Relaxed structures: Zr3O

One point defect at a time was put into Zr3O: O vacancy; Zr vacancy; O interstitial. The perfect cell has 24 atoms. Its lattice was held, and the atoms relaxed.

A neutral O vacancy in Zr3O (P6322), 24-atom cell, relaxed in PBEsol (Quantum ESPRESSO):
{"group": "R32", "cell": {"a": 9.673, "c": 15.469}, "sites": [["O", "6c", 0, 0, 0.3338], ["O", "9e", 0, 0.6679, 0.5], ["Zr", "18f", 0.1042, 0.8843, 0.251], ["Zr", "18f", 0.1078, 0.8873, 0.583], ["Zr", "18f", 0.1105, 0.5552, 0.5834]]}

A neutral Zr vacancy in Zr3O (P6322), 24-atom cell, relaxed in PBEsol (Quantum ESPRESSO):
23
Lattice="5.5845 0 5.1562 -2.7923 4.8363 5.1562 -2.7923 -4.8363 5.1562" pbc="T T T"
Zr -0.923 -1.652 5.096
Zr -0.978 1.689 5.136
Zr 1.895 0.011 5.163
O -2.718 -1.633 6.393
O 2.809 -1.599 6.432
O 0.07 3.214 6.467
Zr -1.832 -3.155 7.7
Zr -1.93 -0.04 7.729
Zr 1.025 1.654 7.748
Zr -1.839 3.16 7.696
Zr 0.962 -1.631 7.759
Zr 3.651 0.015 7.766
O -0.019 -3.243 9.021
O -2.81 1.561 8.981
O 2.772 1.531 9.118
Zr -0.981 -1.645 10.244
Zr 1.807 -3.153 10.349
Zr -0.955 1.662 10.299
Zr 1.852 3.221 10.274
Zr -3.679 0.016 10.376
Zr 1.86 -0.025 10.411
Zr -1.9 0.026 12.9
Zr 0.915 1.661 12.877

A neutral O interstitial in Zr3O (P6322), 24-atom cell, relaxed in PBEsol (Quantum ESPRESSO):
{"group": "R32", "cell": {"a": 9.673, "c": 15.469}, "sites": [["O", "3b", 0, 0, 0.5], ["O", "9d", 0, 0.6687, 0], ["O", "9e", 0, 0.3325, 0.5], ["Zr", "18f", 0.1071, 0.553, 0.5831], ["Zr", "18f", 0.1079, 0.5535, 0.9175], ["Zr", "18f", 0.11, 0.5562, 0.25]]}
